Relaxed structures: Sr2CaTaO6

In Sr2CaTaO6, one Ca atom in 4 was replaced by Y, Ba or La. All runs used one cell of 40 atoms, in which the atoms and the lattice relaxed.

Sr2CaTaO6 (P21/c), relaxed in r2SCAN:
{"group": "P2_1/c", "cell": {"a": 5.809, "b": 5.966, "c": 10.096, "beta": 124.97}, "sites": [["Ca", "2a", 0, 0, 0], ["O", "4e", 0.1836, 0.1904, 0.4573], ["O", "4e", 0.2601, 0.7298, 0.4467], ["O", "4e", 0.3604, 0.0337, 0.2696], ["Sr", "4e", 0.2349, 0.0462, 0.7475], ["Ta", "2d", 0.5, 0, 0.5]]}

Sr2CaTaO6 (P21/c), relaxed in PBEsol:
{"group": "P2_1/c", "cell": {"a": 5.77, "b": 5.942, "c": 10.03, "beta": 124.93}, "sites": [["Ca", "2a", 0, 0, 0], ["O", "4e", 0.1808, 0.1905, 0.456], ["O", "4e", 0.2571, 0.729, 0.4439], ["O", "4e", 0.3636, 0.0363, 0.2691], ["Sr", "4e", 0.2332, 0.048, 0.7471], ["Ta", "2d", 0.5, 0, 0.5]]}

Sr2CaTaO6 (P21/c), relaxed in HSE06:
{"group": "P2_1/c", "cell": {"a": 5.793, "b": 5.986, "c": 10.074, "beta": 124.77}, "sites": [["Ca", "2a", 0, 0, 0], ["O", "4e", 0.1835, 0.1886, 0.4577], ["O", "4e", 0.2614, 0.7308, 0.4462], ["O", "4e", 0.3621, 0.0354, 0.2702], ["Sr", "4e", 0.2328, 0.0489, 0.7462], ["Ta", "2d", 0.5, 0, 0.5]]}

Y substituting for Ca in Sr2CaTaO6 (P21/c), 1 in 4, relaxed in r2SCAN:
{"group": "P-1", "cell": {"a": 8.306, "b": 8.307, "c": 10.105, "alpha": 113.7, "beta": 113.62, "gamma": 91.31}, "sites": [["Ca", "1g", 0, 0.5, 0.5], ["Ca", "2i", 0.2508, 0.2524, 0.0021], ["O", "2i", 0.018, 0.2099, 0.4561], ["O", "2i", 0.0402, 0.7304, 0.0443], ["O", "2i", 0.1081, 0.5789, 0.7717], ["O", "2i", 0.1707, 0.1461, 0.7311], ["O", "2i", 0.1852, 0.9577, 0.9557], ["O", "2i", 0.2106, 0.9361, 0.4533], ["O", "2i", 0.3009, 0.5683, 0.5578], ["O", "2i", 0.3198, 0.3586, 0.2716], ["O", "2i", 0.3201, 0.5485, 0.0544], ["O", "2i", 0.3967, 0.9278, 0.2376], ["O", "2i", 0.4634, 0.7746, 0.9623], ["O", "2i", 0.4832, 0.2853, 0.5428], ["Sr", "2i", 0.1358, 0.0974, 0.2463], ["Sr", "2i", 0.1471, 0.6061, 0.2466], ["Sr", "2i", 0.3463, 0.8946, 0.7558], ["Sr", "2i", 0.3561, 0.4029, 0.7481], ["Ta", "1b", 0, 0, 0.5], ["Ta", "1h", 0.5, 0.5, 0.5], ["Ta", "2i", 0.2513, 0.75, 0.0018], ["Y", "1f", 0.5, 0, 0.5]]}

Y substituting for Ca in Sr2CaTaO6 (P21/c), 1 in 4, relaxed in PBEsol:
{"group": "P-1", "cell": {"a": 8.262, "b": 8.265, "c": 10.045, "alpha": 113.66, "beta": 113.59, "gamma": 91.47}, "sites": [["Ca", "1g", 0, 0.5, 0.5], ["Ca", "2i", 0.251, 0.2525, 0.0024], ["O", "2i", 0.0181, 0.21, 0.4547], ["O", "2i", 0.04, 0.7303, 0.0457], ["O", "2i", 0.1074, 0.5753, 0.7712], ["O", "2i", 0.1739, 0.1469, 0.7318], ["O", "2i", 0.1834, 0.9569, 0.9535], ["O", "2i", 0.21, 0.9344, 0.4508], ["O", "2i", 0.3019, 0.5702, 0.5607], ["O", "2i", 0.3163, 0.3576, 0.2713], ["O", "2i", 0.3222, 0.5495, 0.0574], ["O", "2i", 0.3976, 0.9307, 0.238], ["O", "2i", 0.4634, 0.7749, 0.9609], ["O", "2i", 0.4834, 0.2855, 0.5443], ["Sr", "2i", 0.1363, 0.0955, 0.2466], ["Sr", "2i", 0.1487, 0.6058, 0.2462], ["Sr", "2i", 0.3448, 0.8954, 0.756], ["Sr", "2i", 0.3552, 0.4034, 0.7474], ["Ta", "1b", 0, 0, 0.5], ["Ta", "1h", 0.5, 0.5, 0.5], ["Ta", "2i", 0.2511, 0.7498, 0.0017], ["Y", "1f", 0.5, 0, 0.5]]}

Y substituting for Ca in Sr2CaTaO6 (P21/c), 1 in 4, relaxed in HSE06:
{"group": "P-1", "cell": {"a": 8.301, "b": 8.31, "c": 10.092, "alpha": 113.51, "beta": 113.56, "gamma": 91.58}, "sites": [["Ca", "1g", 0, 0.5, 0.5], ["Ca", "2i", 0.2515, 0.25, 0.0023], ["O", "2i", 0.0002, 0.313, 0.0368], ["O", "2i", 0.0599, 0.0864, 0.7309], ["O", "2i", 0.0626, 0.2529, 0.5427], ["O", "2i", 0.1635, 0.6951, 0.7723], ["O", "2i", 0.2345, 0.0054, 0.0547], ["O", "2i", 0.2433, 0.5084, 0.4397], ["O", "2i", 0.2573, 0.9828, 0.547], ["O", "2i", 0.2706, 0.4994, 0.9556], ["O", "2i", 0.3412, 0.8099, 0.2374], ["O", "2i", 0.4409, 0.2429, 0.4572], ["O", "2i", 0.4553, 0.4141, 0.2729], ["O", "2i", 0.4965, 0.1862, 0.956], ["Sr", "2i", 0.0896, 0.6408, 0.2442], ["Sr", "2i", 0.1082, 0.1549, 0.2543], ["Sr", "2i", 0.3888, 0.3467, 0.7522], ["Sr", "2i", 0.4015, 0.8609, 0.7537], ["Ta", "1b", 0, 0, 0.5], ["Ta", "1h", 0.5, 0.5, 0.5], ["Ta", "2i", 0.25, 0.752, 0.0013], ["Y", "1f", 0.5, 0, 0.5]]}

Ba substituting for Ca in Sr2CaTaO6 (P21/c), 1 in 4, relaxed in r2SCAN:
40
Lattice="5.8548 6.0432 0.0059 -5.8358 6.0247 0.0075 -5.8055 -0.0001 8.3333" pbc="T T T"
Ta 2.845 3.017 0.009
Ca -5.809 6.02 0.04
Ta 2.929 9.041 0.028
O -1.321 1.879 0.349
O -1.39 7.844 0.331
O 4.029 4.647 0.421
O -1.877 4.603 0.465
O -3.619 2.629 1.843
O -3.345 8.869 1.937
Sr -0.166 9.3 1.928
Sr -0.006 3.381 2.058
Sr 2.893 6.226 2.074
Sr -2.783 6.367 2.073
O 0.426 5.881 2.225
O -5.14 5.63 2.316
O -0.926 1.685 3.662
O -1.58 5.023 3.759
O -1.522 10.949 3.756
O -0.838 7.815 3.864
Ta -5.834 6.063 4.089
Ba -3.041 3.051 4.223
Ta 0.012 6.075 4.195
Ca -2.841 9.064 4.163
O 1.832 6.835 4.415
O -4.173 7.182 4.462
O -4.755 10.384 4.53
O -4.848 4.599 5.079
O -0.419 6.25 6.102
O -6.402 6.304 6.061
Sr -8.828 5.64 6.301
Sr -2.919 5.902 6.305
Sr -5.638 8.772 6.277
Sr -5.896 2.727 6.439
O -2.459 9.159 6.425
O -2.2 3.461 6.54
O -9.816 7.463 7.786
O -4.017 7.41 7.931
O -4.467 10.203 7.98
O -4.538 4.132 8.096
Ca -5.847 6.027 8.309

Ba substituting for Ca in Sr2CaTaO6 (P21/c), 1 in 4, relaxed in PBEsol:
40
Lattice="5.8123 6.0126 0.0037 -5.8014 6.0019 0.0078 -5.7691 0.0025 8.2773" pbc="T T T"
Ta -2.905 2.996 0.025
Ta 2.824 3.002 0.006
Ca -5.776 6 0.039
O -1.382 7.815 0.343
O -1.303 1.878 0.354
O 3.995 4.633 0.424
O -1.868 4.599 0.488
O -3.611 2.615 1.844
O -3.358 8.824 1.927
Sr -0.178 9.274 1.924
Sr -0.014 3.368 2.035
Sr 2.892 6.214 2.067
Sr -2.766 6.353 2.076
O 0.456 5.831 2.205
O -5.105 5.612 2.29
O -0.933 1.674 3.617
O -1.558 4.968 3.695
O -1.526 10.889 3.725
O -0.874 7.757 3.797
Ta -5.794 6.036 4.073
Ca -2.839 9.023 4.137
Ba -3.007 3.042 4.194
Ta 0.018 6.039 4.164
O 1.815 6.832 4.391
O -4.141 7.146 4.448
O -4.726 10.34 4.539
O -4.805 4.555 5.029
O -6.376 6.29 6.025
O -0.451 6.235 6.059
Sr -8.775 5.62 6.249
Sr -5.607 8.728 6.245
Sr -2.922 5.864 6.274
Sr -5.853 2.711 6.389
O -2.433 9.138 6.379
O -2.179 3.451 6.482
O -9.761 7.43 7.709
O -3.999 7.38 7.875
O -4.454 10.164 7.919
O -4.526 4.117 8.019
Ca -5.819 6.006 8.256

La substituting for Ca in Sr2CaTaO6 (P21/c), 1 in 4, relaxed in r2SCAN:
{"group": "P-1", "cell": {"a": 8.359, "b": 8.374, "c": 10.134, "alpha": 113.59, "beta": 113.64, "gamma": 91.61}, "sites": [["Ca", "1g", 0, 0.5, 0.5], ["Ca", "2i", 0.2477, 0.2477, 0.9991], ["La", "1f", 0.5, 0, 0.5], ["O", "2i", 0.0014, 0.3083, 0.0406], ["O", "2i", 0.0434, 0.0873, 0.7281], ["O", "2i", 0.0638, 0.252, 0.5418], ["O", "2i", 0.163, 0.687, 0.7709], ["O", "2i", 0.2382, 0.0048, 0.0572], ["O", "2i", 0.2473, 0.5212, 0.449], ["O", "2i", 0.2579, 0.9874, 0.5661], ["O", "2i", 0.2671, 0.4964, 0.9527], ["O", "2i", 0.3348, 0.7873, 0.2293], ["O", "2i", 0.4272, 0.2458, 0.4501], ["O", "2i", 0.4472, 0.4153, 0.2705], ["O", "2i", 0.4966, 0.1856, 0.9573], ["Sr", "2i", 0.0837, 0.6304, 0.2413], ["Sr", "2i", 0.1037, 0.1598, 0.2491], ["Sr", "2i", 0.3889, 0.3556, 0.7555], ["Sr", "2i", 0.4044, 0.8533, 0.7589], ["Ta", "1b", 0, 0, 0.5], ["Ta", "1h", 0.5, 0.5, 0.5], ["Ta", "2i", 0.253, 0.7534, 0.0022]]}

La substituting for Ca in Sr2CaTaO6 (P21/c), 1 in 4, relaxed in PBEsol:
{"group": "P-1", "cell": {"a": 8.312, "b": 8.328, "c": 10.069, "alpha": 113.57, "beta": 113.59, "gamma": 91.73}, "sites": [["Ca", "1g", 0, 0.5, 0.5], ["Ca", "2i", 0.2479, 0.2478, 0.9995], ["La", "1f", 0.5, 0, 0.5], ["O", "2i", 0.0023, 0.3095, 0.0412], ["O", "2i", 0.0418, 0.0868, 0.7288], ["O", "2i", 0.0647, 0.2537, 0.5436], ["O", "2i", 0.1633, 0.6897, 0.7706], ["O", "2i", 0.239, 0.0071, 0.0603], ["O", "2i", 0.2451, 0.5192, 0.4457], ["O", "2i", 0.2598, 0.9886, 0.5679], ["O", "2i", 0.2676, 0.4957, 0.9519], ["O", "2i", 0.3352, 0.7857, 0.2307], ["O", "2i", 0.4267, 0.244, 0.4489], ["O", "2i", 0.4502, 0.4153, 0.2701], ["O", "2i", 0.4948, 0.1835, 0.9559], ["Sr", "2i", 0.0821, 0.6304, 0.2407], ["Sr", "2i", 0.1038, 0.1611, 0.2498], ["Sr", "2i", 0.389, 0.3542, 0.7556], ["Sr", "2i", 0.4058, 0.8534, 0.7592], ["Ta", "1b", 0, 0, 0.5], ["Ta", "1h", 0.5, 0.5, 0.5], ["Ta", "2i", 0.2533, 0.7539, 0.0024]]}

La substituting for Ca in Sr2CaTaO6 (P21/c), 1 in 4, relaxed in HSE06:
{"group": "P-1", "cell": {"a": 8.374, "b": 8.382, "c": 10.095, "alpha": 113.61, "beta": 113.78, "gamma": 91.58}, "sites": [["Ca", "1g", 0, 0.5, 0.5], ["Ca", "2i", 0.2541, 0.2554, 0.0027], ["La", "1f", 0.5, 0, 0.5], ["O", "2i", 0.0215, 0.2098, 0.4576], ["O", "2i", 0.0415, 0.7302, 0.0461], ["O", "2i", 0.1074, 0.5826, 0.7727], ["O", "2i", 0.1823, 0.1409, 0.73], ["O", "2i", 0.1933, 0.9614, 0.9654], ["O", "2i", 0.195, 0.925, 0.4381], ["O", "2i", 0.3027, 0.5728, 0.5574], ["O", "2i", 0.3174, 0.3565, 0.2728], ["O", "2i", 0.3237, 0.5584, 0.0676], ["O", "2i", 0.394, 0.95, 0.2329], ["O", "2i", 0.4594, 0.768, 0.9621], ["O", "2i", 0.4823, 0.2959, 0.5512], ["Sr", "2i", 0.1293, 0.0971, 0.2417], ["Sr", "2i", 0.1482, 0.5993, 0.2453], ["Sr", "2i", 0.3422, 0.8908, 0.7617], ["Sr", "2i", 0.3509, 0.4048, 0.7446], ["Ta", "1b", 0, 0, 0.5], ["Ta", "1h", 0.5, 0.5, 0.5], ["Ta", "2i", 0.2467, 0.7406, 0.0002]]}
